Relaxed structures: ZrIrCuIn

In ZrIrCuIn, every Ir atom was replaced by Zn or Au. Each began in the structure of ZrIrCuIn, and the atoms and the lattice relaxed within its symmetry.

ZrIrCuIn (F-43m), relaxed in BEEF-vdW (VASP):
{"group": "F-43m", "cell": {"a": 6.542}, "sites": [["Cu", "4d", 0.25, 0.25, 0.75], ["In", "4b", 0, 0, 0.5], ["Ir", "4c", 0.25, 0.25, 0.25], ["Zr", "4a", 0, 0, 0]]}

ZrIrCuIn (F-43m), relaxed in LDA+SOC (VASP):
{"group": "F-43m", "cell": {"a": 6.389}, "sites": [["Cu", "4d", 0.25, 0.25, 0.75], ["In", "4b", 0, 0, 0.5], ["Ir", "4c", 0.25, 0.25, 0.25], ["Zr", "4a", 0, 0, 0]]}

ZrIrCuIn (F-43m), relaxed in rSCAN (GPAW):
{"group": "F-43m", "cell": {"a": 6.465}, "sites": [["Cu", "4d", 0.25, 0.25, 0.75], ["In", "4b", 0, 0, 0.5], ["Ir", "4c", 0.25, 0.25, 0.25], ["Zr", "4a", 0, 0, 0]]}

ZrIrCuIn (F-43m), relaxed in HSE06 (our DFT code):
{"group": "F-43m", "cell": {"a": 6.471}, "sites": [["Cu", "4d", 0.25, 0.25, 0.75], ["In", "4b", 0, 0, 0.5], ["Ir", "4c", 0.25, 0.25, 0.25], ["Zr", "4a", 0, 0, 0]]}

ZrIrCuIn (F-43m), relaxed in HSE03 (our DFT code):
{"group": "F-43m", "cell": {"a": 6.475}, "sites": [["Cu", "4d", 0.25, 0.25, 0.75], ["In", "4b", 0, 0, 0.5], ["Ir", "4c", 0.25, 0.25, 0.25], ["Zr", "4a", 0, 0, 0]]}

ZrIrCuIn (F-43m), relaxed in rev-vdW-DF2 (CP2K):
{"group": "F-43m", "cell": {"a": 6.505}, "sites": [["Cu", "4d", 0.25, 0.25, 0.75], ["In", "4b", 0, 0, 0.5], ["Ir", "4c", 0.25, 0.25, 0.25], ["Zr", "4a", 0, 0, 0]]}

ZrZnCuIn (F-43m), relaxed in PBEsol (our DFT code):
{"group": "F-43m", "cell": {"a": 6.441}, "sites": [["Cu", "4d", 0.25, 0.25, 0.75], ["In", "4b", 0, 0, 0.5], ["Zn", "4c", 0.25, 0.25, 0.25], ["Zr", "4a", 0, 0, 0]]}

ZrZnCuIn (F-43m), relaxed in LDA+SOC (VASP):
{"group": "F-43m", "cell": {"a": 6.379}, "sites": [["Cu", "4d", 0.25, 0.25, 0.75], ["In", "4b", 0, 0, 0.5], ["Zn", "4c", 0.25, 0.25, 0.25], ["Zr", "4a", 0, 0, 0]]}

ZrZnCuIn (F-43m), relaxed in rSCAN (GPAW):
{"group": "F-43m", "cell": {"a": 6.479}, "sites": [["Cu", "4d", 0.25, 0.25, 0.75], ["In", "4b", 0, 0, 0.5], ["Zn", "4c", 0.25, 0.25, 0.25], ["Zr", "4a", 0, 0, 0]]}

ZrZnCuIn (F-43m), relaxed in HSE06 (our DFT code):
{"group": "F-43m", "cell": {"a": 6.512}, "sites": [["Cu", "4d", 0.25, 0.25, 0.75], ["In", "4b", 0, 0, 0.5], ["Zn", "4c", 0.25, 0.25, 0.25], ["Zr", "4a", 0, 0, 0]]}

ZrZnCuIn (F-43m), relaxed in HSE03 (our DFT code):
{"group": "F-43m", "cell": {"a": 6.52}, "sites": [["Cu", "4d", 0.25, 0.25, 0.75], ["In", "4b", 0, 0, 0.5], ["Zn", "4c", 0.25, 0.25, 0.25], ["Zr", "4a", 0, 0, 0]]}

ZrZnCuIn (F-43m), relaxed in rev-vdW-DF2 (CP2K):
{"group": "F-43m", "cell": {"a": 6.531}, "sites": [["Cu", "4d", 0.25, 0.25, 0.75], ["In", "4b", 0, 0, 0.5], ["Zn", "4c", 0.25, 0.25, 0.25], ["Zr", "4a", 0, 0, 0]]}

ZrAuCuIn (F-43m), relaxed in BEEF-vdW (VASP):
{"group": "F-43m", "cell": {"a": 6.692}, "sites": [["Au", "4c", 0.25, 0.25, 0.25], ["Cu", "4d", 0.25, 0.25, 0.75], ["In", "4b", 0, 0, 0.5], ["Zr", "4a", 0, 0, 0]]}

ZrAuCuIn (F-43m), relaxed in LDA+SOC (VASP):
{"group": "F-43m", "cell": {"a": 6.499}, "sites": [["Au", "4c", 0.25, 0.25, 0.25], ["Cu", "4d", 0.25, 0.25, 0.75], ["In", "4b", 0, 0, 0.5], ["Zr", "4a", 0, 0, 0]]}

ZrAuCuIn (F-43m), relaxed in rSCAN (GPAW):
{"group": "F-43m", "cell": {"a": 6.603}, "sites": [["Au", "4c", 0.25, 0.25, 0.25], ["Cu", "4d", 0.25, 0.25, 0.75], ["In", "4b", 0, 0, 0.5], ["Zr", "4a", 0, 0, 0]]}

ZrAuCuIn (F-43m), relaxed in HSE06 (our DFT code):
{"group": "F-43m", "cell": {"a": 6.611}, "sites": [["Au", "4c", 0.25, 0.25, 0.25], ["Cu", "4d", 0.25, 0.25, 0.75], ["In", "4b", 0, 0, 0.5], ["Zr", "4a", 0, 0, 0]]}

ZrAuCuIn (F-43m), relaxed in HSE03 (our DFT code):
{"group": "F-43m", "cell": {"a": 6.617}, "sites": [["Au", "4c", 0.25, 0.25, 0.25], ["Cu", "4d", 0.25, 0.25, 0.75], ["In", "4b", 0, 0, 0.5], ["Zr", "4a", 0, 0, 0]]}

ZrAuCuIn (F-43m), relaxed in rev-vdW-DF2 (CP2K):
{"group": "F-43m", "cell": {"a": 6.63}, "sites": [["Au", "4c", 0.25, 0.25, 0.25], ["Cu", "4d", 0.25, 0.25, 0.75], ["In", "4b", 0, 0, 0.5], ["Zr", "4a", 0, 0, 0]]}

ZrAuCuIn (F-43m), held on the lattice of ZrIrCuIn, relaxed in r2SCAN (our DFT code):
{"group": "F-43m", "cell": {"a": 6.471}, "sites": [["Au", "4c", 0.25, 0.25, 0.25], ["Cu", "4d", 0.25, 0.25, 0.75], ["In", "4b", 0, 0, 0.5], ["Zr", "4a", 0, 0, 0]]}

ZrAuCuIn (F-43m), held on the lattice of ZrIrCuIn, relaxed in PBEsol (our DFT code):
{"group": "F-43m", "cell": {"a": 6.431}, "sites": [["Au", "4c", 0.25, 0.25, 0.25], ["Cu", "4d", 0.25, 0.25, 0.75], ["In", "4b", 0, 0, 0.5], ["Zr", "4a", 0, 0, 0]]}

ZrAuCuIn (F-43m), held on the lattice of ZrIrCuIn, relaxed in LDA+SOC (VASP):
{"group": "F-43m", "cell": {"a": 6.389}, "sites": [["Au", "4c", 0.25, 0.25, 0.25], ["Cu", "4d", 0.25, 0.25, 0.75], ["In", "4b", 0, 0, 0.5], ["Zr", "4a", 0, 0, 0]]}

ZrAuCuIn (F-43m), held on the lattice of ZrIrCuIn, relaxed in rSCAN (GPAW):
{"group": "F-43m", "cell": {"a": 6.465}, "sites": [["Au", "4c", 0.25, 0.25, 0.25], ["Cu", "4d", 0.25, 0.25, 0.75], ["In", "4b", 0, 0, 0.5], ["Zr", "4a", 0, 0, 0]]}

ZrAuCuIn (F-43m), held on the lattice of ZrIrCuIn, relaxed in HSE06 (our DFT code):
{"group": "F-43m", "cell": {"a": 6.471}, "sites": [["Au", "4c", 0.25, 0.25, 0.25], ["Cu", "4d", 0.25, 0.25, 0.75], ["In", "4b", 0, 0, 0.5], ["Zr", "4a", 0, 0, 0]]}

ZrAuCuIn (F-43m), held on the lattice of ZrIrCuIn, relaxed in HSE03 (our DFT code):
{"group": "F-43m", "cell": {"a": 6.476}, "sites": [["Au", "4c", 0.25, 0.25, 0.25], ["Cu", "4d", 0.25, 0.25, 0.75], ["In", "4b", 0, 0, 0.5], ["Zr", "4a", 0, 0, 0]]}

ZrAuCuIn (F-43m), held on the lattice of ZrIrCuIn, relaxed in rev-vdW-DF2 (CP2K):
{"group": "F-43m", "cell": {"a": 6.505}, "sites": [["Au", "4c", 0.25, 0.25, 0.25], ["Cu", "4d", 0.25, 0.25, 0.75], ["In", "4b", 0, 0, 0.5], ["Zr", "4a", 0, 0, 0]]}
